Relaxed structures: CdHg3Te4

In CdHg3Te4, every Cd atom was replaced by Mg, Zn or Pb. Each began in the structure of CdHg3Te4, and the atoms and the lattice relaxed within its symmetry.

CdHg3Te4 (Amm2), relaxed in r2SCAN (VASP):
{"group": "Amm2", "cell": {"a": 4.651, "b": 9.293, "c": 13.141}, "sites": [["Cd", "2b", 0.5, 0, 0.9995], ["Hg", "2b", 0.5, 0, 0.5002], ["Hg", "4d", 0, 0.2498, 0.25], ["Te", "2a", 0, 0, 0.3753], ["Te", "2a", 0, 0, 0.8754], ["Te", "4e", 0.5, 0.2495, 0.1248]]}

CdHg3Te4 (Amm2), relaxed in PBEsol (GPAW):
{"group": "Amm2", "cell": {"a": 4.6, "b": 9.193, "c": 12.998}, "sites": [["Cd", "2b", 0.5, 0, 0.9997], ["Hg", "2b", 0.5, 0, 0.5002], ["Hg", "4d", 0, 0.2499, 0.75], ["Te", "2a", 0, 0, 0.3752], ["Te", "2a", 0, 0, 0.876], ["Te", "4e", 0.5, 0.249, 0.1246]]}

CdHg3Te4 (Amm2), relaxed in MS1 (VASP):
{"group": "Amm2", "cell": {"a": 4.618, "b": 9.225, "c": 13.043}, "sites": [["Cd", "2b", 0.5, 0, 0.9979], ["Hg", "2b", 0.5, 0, 0.5015], ["Hg", "4d", 0, 0.2478, 0.25], ["Te", "2a", 0, 0, 0.3766], ["Te", "2a", 0, 0, 0.8728], ["Te", "4e", 0.5, 0.2496, 0.1256]]}

CdHg3Te4 (Amm2), relaxed in vdW-DF (SIESTA):
{"group": "Amm2", "cell": {"a": 4.813, "b": 9.624, "c": 13.617}, "sites": [["Cd", "2b", 0.5, 0, 0.9998], ["Hg", "2b", 0.5, 0, 0.5001], ["Hg", "4d", 0, 0.25, 0.25], ["Te", "2a", 0, 0, 0.3751], ["Te", "2a", 0, 0, 0.8757], ["Te", "4e", 0.5, 0.2494, 0.1247]]}

MgHg3Te4 (Amm2), relaxed in r2SCAN (VASP):
{"group": "Amm2", "cell": {"a": 4.643, "b": 9.255, "c": 13.068}, "sites": [["Hg", "2b", 0.5, 0, 0.501], ["Hg", "4d", 0, 0.2494, 0.7498], ["Mg", "2b", 0.5, 0, 0.9982], ["Te", "2a", 0, 0, 0.3757], ["Te", "2a", 0, 0, 0.8783], ["Te", "4e", 0.5, 0.2465, 0.1237]]}

MgHg3Te4 (Amm2), relaxed in PBEsol (GPAW):
{"group": "Amm2", "cell": {"a": 4.604, "b": 9.176, "c": 12.963}, "sites": [["Hg", "2b", 0.5, 0, 0.5008], ["Hg", "4d", 0, 0.2498, 0.7498], ["Mg", "2b", 0.5, 0, 0.9983], ["Te", "2a", 0, 0, 0.3757], ["Te", "2a", 0, 0, 0.8769], ["Te", "4e", 0.5, 0.2477, 0.1243]]}

MgHg3Te4 (Amm2), relaxed in vdW-DF (SIESTA):
{"group": "Amm2", "cell": {"a": 4.796, "b": 9.562, "c": 13.509}, "sites": [["Hg", "2b", 0.5, 0, 0.5009], ["Hg", "4d", 0, 0.2482, 0.7498], ["Mg", "2b", 0.5, 0, 0.9986], ["Te", "2a", 0, 0, 0.3753], ["Te", "2a", 0, 0, 0.8804], ["Te", "4e", 0.5, 0.2448, 0.1226]]}

ZnHg3Te4 (Amm2), relaxed in vdW-DF (SIESTA):
{"group": "Amm2", "cell": {"a": 4.741, "b": 9.489, "c": 13.449}, "sites": [["Hg", "2b", 0.5, 0, 0.5013], ["Hg", "4d", 0, 0.2465, 0.75], ["Te", "2a", 0, 0, 0.3746], ["Te", "2a", 0, 0, 0.8846], ["Te", "4e", 0.5, 0.2402, 0.12], ["Zn", "2b", 0.5, 0, 0.9996]]}

PbHg3Te4 (Amm2), relaxed in MS1 (VASP):
{"group": "Amm2", "cell": {"a": 4.674, "b": 9.633, "c": 13.401}, "sites": [["Hg", "2b", 0.5, 0, 0.4995], ["Hg", "4d", 0, 0.2428, 0.2502], ["Pb", "2b", 0.5, 0, 0.0032], ["Te", "2a", 0, 0, 0.3745], ["Te", "2a", 0, 0, 0.8571], ["Te", "4e", 0.5, 0.231, 0.6327]]}

PbHg3Te4 (Amm2), relaxed in vdW-DF (SIESTA):
{"group": "Amm2", "cell": {"a": 4.88, "b": 10.052, "c": 13.891}, "sites": [["Hg", "2b", 0.5, 0, 0.4988], ["Hg", "4d", 0, 0.2467, 0.2504], ["Pb", "2b", 0.5, 0, 0.0043], ["Te", "2a", 0, 0, 0.3726], ["Te", "2a", 0, 0, 0.8618], ["Te", "4e", 0.5, 0.2331, 0.6308]]}

ZnHg3Te4 (Amm2), held on the lattice of CdHg3Te4, relaxed in r2SCAN (VASP):
{"group": "Amm2", "cell": {"a": 4.658, "b": 9.307, "c": 13.119}, "sites": [["Hg", "2b", 0.5, 0, 0.5009], ["Hg", "4d", 0, 0.2474, 0.75], ["Te", "2a", 0, 0, 0.375], ["Te", "2a", 0, 0, 0.8851], ["Te", "4e", 0.5, 0.2397, 0.1195], ["Zn", "2b", 0.5, 0, 0.0002]]}

ZnHg3Te4 (Amm2), held on the lattice of CdHg3Te4, relaxed in PBEsol (GPAW):
{"group": "Amm2", "cell": {"a": 4.608, "b": 9.208, "c": 12.97}, "sites": [["Hg", "2b", 0.5, 0, 0.5012], ["Hg", "4d", 0, 0.2475, 0.7499], ["Te", "2a", 0, 0, 0.3751], ["Te", "2a", 0, 0, 0.8849], ["Te", "4e", 0.5, 0.2396, 0.1196], ["Zn", "2b", 0.5, 0, 0.9997]]}

ZnHg3Te4 (Amm2), held on the lattice of CdHg3Te4, relaxed in vdW-DF (SIESTA):
{"group": "Amm2", "cell": {"a": 4.818, "b": 9.631, "c": 13.607}, "sites": [["Hg", "2b", 0.5, 0, 0.5009], ["Hg", "4d", 0, 0.2478, 0.7501], ["Te", "2a", 0, 0, 0.3751], ["Te", "2a", 0, 0, 0.884], ["Te", "4e", 0.5, 0.2406, 0.12], ["Zn", "2b", 0.5, 0, 0.9999]]}
